Relaxed structures: MgHgSe2

In MgHgSe2, every Mg atom was replaced by Be, Sn or Pb. Each began in the structure of MgHgSe2, and the atoms and the lattice relaxed within its symmetry.

MgHgSe2 (R3m), relaxed in r2SCAN (VASP):
{"group": "R3m", "cell": {"a": 4.303, "c": 20.856}, "sites": [["Hg", "3a", 0, 0, 0.5052], ["Mg", "3a", 0, 0, 0.002], ["Se", "3a", 0, 0, 0.1256], ["Se", "3a", 0, 0, 0.6337]]}

MgHgSe2 (R3m), relaxed in r2SCAN-L (VASP):
{"group": "R3m", "cell": {"a": 4.306, "c": 20.985}, "sites": [["Hg", "3a", 0, 0, 0.5058], ["Mg", "3a", 0, 0, 0.0021], ["Se", "3a", 0, 0, 0.1244], ["Se", "3a", 0, 0, 0.6343]]}

MgHgSe2 (R3m), relaxed in revTPSS (VASP):
{"group": "R3m", "cell": {"a": 4.323, "c": 20.901}, "sites": [["Hg", "3a", 0, 0, 0.495], ["Mg", "3a", 0, 0, 0.998], ["Se", "3a", 0, 0, 0.3665], ["Se", "3a", 0, 0, 0.8739]]}

SnHgSe2 (Cm), relaxed in r2SCAN (VASP):
{"group": "Cm", "cell": {"a": 8.386, "b": 4.812, "c": 6.595, "beta": 115.2}, "sites": [["Hg", "2a", 0.0164, 0.5, 0.5236], ["Se", "2a", 0.361, 0, 0.0592], ["Se", "2a", 0.3762, 0.5, 0.6048], ["Sn", "2a", 0.0296, 0, 0.0623]]}

SnHgSe2 (Cm), relaxed in PBEsol (VASP):
{"group": "Cm", "cell": {"a": 8.319, "b": 4.754, "c": 6.472, "beta": 115.8}, "sites": [["Hg", "2a", 0.4955, 0, 0.4744], ["Se", "2a", 0.1379, 0, 0.3991], ["Se", "2a", 0.1537, 0.5, 0.9471], ["Sn", "2a", 0.4795, 0.5, 0.9294]]}

SnHgSe2 (Cm), relaxed in r2SCAN-L (VASP):
{"group": "Cm", "cell": {"a": 8.417, "b": 4.86, "c": 6.567, "beta": 115.29}, "sites": [["Hg", "2a", 0.4957, 0, 0.4754], ["Se", "2a", 0.1355, 0, 0.3948], ["Se", "2a", 0.1531, 0.5, 0.9463], ["Sn", "2a", 0.4822, 0.5, 0.9336]]}

PbHgSe2 (P3m1), relaxed in r2SCAN-L (VASP):
{"group": "P3m1", "cell": {"a": 4.371, "c": 7.407}, "sites": [["Hg", "1a", 0, 0, 0.505], ["Pb", "1b", "1/3", "2/3", 0.948], ["Se", "1a", 0, 0, 0.1445], ["Se", "1c", "2/3", "1/3", 0.6525]]}

PbHgSe2 (P3m1), relaxed in revTPSS (VASP):
{"group": "P3m1", "cell": {"a": 4.354, "c": 7.283}, "sites": [["Hg", "1c", "2/3", "1/3", 0.4927], ["Pb", "1b", "1/3", "2/3", 0.0573], ["Se", "1a", 0, 0, 0.3446], ["Se", "1c", "2/3", "1/3", 0.8555]]}
